Relaxed structures: GeHfO3

In GeHfO3, every Ge atom was replaced by Sn or Pb. Each began in the structure of GeHfO3, and the atoms and the lattice relaxed within its symmetry.

SnHfO3 (I4/m), held on the lattice of GeHfO3, relaxed in PBEsol (VASP):
{"group": "I4/m", "cell": {"a": 12.652, "c": 3.844}, "sites": [["Hf", "8h", 0.0315, 0.3493, 0], ["O", "8h", 0.0259, 0.3982, 0.5], ["O", "8h", 0.0594, 0.7727, 0], ["O", "8h", 0.1746, 0.2919, 0], ["Sn", "8h", 0.1464, 0.8291, 0.5]]}
